Monoclinic CaMg7O2F12 from first principles

CaMg7O2F12 was built from Mg4OF6 (P42/nmc; itself made from Cd4OF6 by substitution) by replacing 12.5% of the Mg by Ca in an ordered pattern.

How was it computed?
The geometry is from PBEsol (VASP, 520 eV cutoff) under symmetry constraints. Values from the machine-learned potential SevenNet-0 follow a separate relaxation.

Computing times, on virtual CPUs of a shared server
Method | k-points | One run
PBEsol (VASP) | 3×3×5 | 4.5 min on 2 CPUs
SevenNet-0 | n/a | under 1 s on 1 CPU
One run is the wall time to compute the 22-atom cell from scratch, at fixed geometry with those k-points, plus any analysis of its bands, orbitals and charges, which differs between methods.

What does the calculation predict?
Property | PBEsol | SevenNet-0
Band gap (eV) | 5.02 | n/a
Formation energy (eV/atom) | −3.396 | −3.326
Volume per atom (Å³) | 10.90 | 11.40
Bulk modulus (GPa) | n/a | 80

In PBEsol the gap is nearly direct; the valence edge is mainly O p; the conduction edge is mainly Mg s and F s.

What is known of its stability?
At 0 K, SevenNet-0 finds no imaginary vibration in a supercell of 44 atoms. Its PBEsol energy of mixing from Mg4OF6 and Ca4OF6 in the P42/nmc structure is +11 meV/atom.

Where are the atoms?
Monoclinic, Pm (No. 6), with a = 4.926 Å, b = 6.844 Å, c = 7.124 Å, β = 93.4°
O 1b (0.972, 1/2, 0.521), 1a (0.496, 0, 0.990)
F 1b (0.924, 1/2, 0.968), 1b (0.445, 1/2, 0.007), 1a (0.598, 0, 0.561), 1a (0.088, 0, 0.482), 2c (0.996, 0.198, 0.783), 2c (0.487, 0.302, 0.715), 2c (0.516, 0.257, 0.307), 2c (0.006, 0.202, 0.177)
Ca 1b (0.196, 1/2, 0.258)
Mg 1b (0.196, 1/2, 0.764), 2c (0.706, 0.247, 0.981), 2c (0.786, 0.245, 0.527), 1a (0.296, 0, 0.231), 1a (0.294, 0, 0.740)